Relaxed structures: VMo3SSe7

In VMo3SSe7, every V atom was replaced by Sn, Ta or W. Each began in the structure of VMo3SSe7, and the atoms and the lattice relaxed within its symmetry.

SnMo3SSe7 (Pm), unstable to distortion according to a learned potential, relaxed in rev-vdW-DF2 (VASP):
{"group": "Pm", "cell": {"a": 6.083, "b": 3.348, "c": 12.728, "beta": 90.03}, "sites": [["Mo", "1a", 0.3288, 0, 0.7495], ["Mo", "1a", 0.663, 0, 0.2538], ["Mo", "1b", 0.173, 0.5, 0.2537], ["S", "1a", 0.3374, 0, 0.3695], ["Se", "1a", 0.3365, 0, 0.123], ["Se", "1a", 0.6319, 0, 0.6121], ["Se", "1a", 0.6361, 0, 0.8848], ["Se", "1b", 0.1861, 0.5, 0.8831], ["Se", "1b", 0.1889, 0.5, 0.6147], ["Se", "1b", 0.8374, 0.5, 0.1264], ["Se", "1b", 0.8374, 0.5, 0.3819], ["Sn", "1b", 0.8435, 0.5, 0.7475]]}

TaMo3SSe7 (Pm), relaxed in rev-vdW-DF2 (VASP):
{"group": "Pm", "cell": {"a": 5.763, "b": 3.324, "c": 12.843, "beta": 90.04}, "sites": [["Mo", "1a", 0.3334, 0, 0.2509], ["Mo", "1a", 0.6624, 0, 0.7466], ["Mo", "1b", 0.1699, 0.5, 0.7466], ["S", "1a", 0.3328, 0, 0.6297], ["Se", "1a", 0.3326, 0, 0.8785], ["Se", "1a", 0.6636, 0, 0.3835], ["Se", "1a", 0.664, 0, 0.1183], ["Se", "1b", 0.1704, 0.5, 0.1195], ["Se", "1b", 0.1712, 0.5, 0.3825], ["Se", "1b", 0.8326, 0.5, 0.617], ["Se", "1b", 0.8335, 0.5, 0.8757], ["Ta", "1b", 0.8338, 0.5, 0.2511]]}

WMo3SSe7 (Pm), relaxed in r2SCAN+D3(BJ) (VASP):
{"group": "Pm", "cell": {"a": 5.69, "b": 3.286, "c": 12.964, "beta": 90.0}, "sites": [["Mo", "1a", 0.3321, 0, 0.2509], ["Mo", "1a", 0.6632, 0, 0.7467], ["Mo", "1b", 0.1701, 0.5, 0.7468], ["S", "1a", 0.3332, 0, 0.6308], ["Se", "1a", 0.3329, 0, 0.8769], ["Se", "1a", 0.6661, 0, 0.3794], ["Se", "1a", 0.6669, 0, 0.1226], ["Se", "1b", 0.1664, 0.5, 0.1223], ["Se", "1b", 0.1672, 0.5, 0.3798], ["Se", "1b", 0.8335, 0.5, 0.6185], ["Se", "1b", 0.8338, 0.5, 0.8742], ["W", "1b", 0.8346, 0.5, 0.2511]]}

WMo3SSe7 (Pm), relaxed in rev-vdW-DF2 (VASP):
{"group": "Pm", "cell": {"a": 5.69, "b": 3.286, "c": 12.98, "beta": 90.01}, "sites": [["Mo", "1a", 0.3321, 0, 0.7492], ["Mo", "1a", 0.6633, 0, 0.2533], ["Mo", "1b", 0.1702, 0.5, 0.2533], ["S", "1a", 0.3334, 0, 0.3702], ["Se", "1a", 0.3329, 0, 0.1218], ["Se", "1a", 0.6656, 0, 0.6191], ["Se", "1a", 0.6665, 0, 0.879], ["Se", "1b", 0.1666, 0.5, 0.8792], ["Se", "1b", 0.1674, 0.5, 0.6188], ["Se", "1b", 0.8337, 0.5, 0.3828], ["Se", "1b", 0.8339, 0.5, 0.1244], ["W", "1b", 0.8344, 0.5, 0.7489]]}

SnMo3SSe7 (Pm), held on the lattice of VMo3SSe7, relaxed in r2SCAN+D3(BJ) (VASP):
{"group": "Pm", "cell": {"a": 5.698, "b": 3.287, "c": 12.785, "beta": 90.27}, "sites": [["Mo", "1a", 0.3355, 0, 0.2347], ["Mo", "1a", 0.6767, 0, 0.7484], ["Mo", "1b", 0.1836, 0.5, 0.7499], ["S", "1a", 0.3426, 0, 0.6332], ["Se", "1a", 0.35, 0, 0.8806], ["Se", "1a", 0.5916, 0, 0.4144], ["Se", "1a", 0.7182, 0, 0.1129], ["Se", "1b", 0.1429, 0.5, 0.3592], ["Se", "1b", 0.2209, 0.5, 0.0999], ["Se", "1b", 0.8474, 0.5, 0.6193], ["Se", "1b", 0.8479, 0.5, 0.8774], ["Sn", "1b", 0.7428, 0.5, 0.2702]]}

SnMo3SSe7 (Pm), held on the lattice of VMo3SSe7, relaxed in rev-vdW-DF2 (VASP):
{"group": "Pm", "cell": {"a": 5.697, "b": 3.288, "c": 12.789, "beta": 90.3}, "sites": [["Mo", "1a", 0.3371, 0, 0.2364], ["Mo", "1a", 0.6796, 0, 0.7487], ["Mo", "1b", 0.1868, 0.5, 0.7502], ["S", "1a", 0.3456, 0, 0.6325], ["Se", "1a", 0.3528, 0, 0.8827], ["Se", "1a", 0.5891, 0, 0.4166], ["Se", "1a", 0.7065, 0, 0.105], ["Se", "1b", 0.1441, 0.5, 0.3627], ["Se", "1b", 0.2118, 0.5, 0.1017], ["Se", "1b", 0.8503, 0.5, 0.6181], ["Se", "1b", 0.8512, 0.5, 0.879], ["Sn", "1b", 0.7451, 0.5, 0.2663]]}
